Relaxed structures: SrTe

Hydrostatic pressure was applied to SrTe. The atoms and the lattice relaxed at each pressure.

SrTe (Fm-3m), at 0.5 GPa, relaxed in PBEsol (Quantum ESPRESSO):
{"group": "Fm-3m", "cell": {"a": 6.57}, "sites": [["Sr", "4a", 0, 0, 0], ["Te", "4b", 0, 0, 0.5]]}

SrTe (Fm-3m), at 0.5 GPa, relaxed in PBE (GPAW):
{"group": "Fm-3m", "cell": {"a": 6.688}, "sites": [["Sr", "4a", 0, 0, 0], ["Te", "4b", 0, 0, 0.5]]}

SrTe (Fm-3m), at 0.5 GPa, relaxed in MS2 (VASP):
{"group": "Fm-3m", "cell": {"a": 6.665}, "sites": [["Sr", "4a", 0, 0, 0], ["Te", "4b", 0, 0, 0.5]]}

SrTe (Fm-3m), at 1 GPa, relaxed in PBE (GPAW):
{"group": "Fm-3m", "cell": {"a": 6.657}, "sites": [["Sr", "4a", 0, 0, 0], ["Te", "4b", 0, 0, 0.5]]}

SrTe (Fm-3m), at 1 GPa, relaxed in MS2 (VASP):
{"group": "Fm-3m", "cell": {"a": 6.636}, "sites": [["Sr", "4a", 0, 0, 0], ["Te", "4b", 0, 0, 0.5]]}

SrTe (Fm-3m), at 2 GPa, relaxed in PBE (GPAW):
{"group": "Fm-3m", "cell": {"a": 6.6}, "sites": [["Sr", "4a", 0, 0, 0], ["Te", "4b", 0, 0, 0.5]]}

SrTe (Fm-3m), at 2 GPa, relaxed in MS2 (VASP):
{"group": "Fm-3m", "cell": {"a": 6.582}, "sites": [["Sr", "4a", 0, 0, 0], ["Te", "4b", 0, 0, 0.5]]}
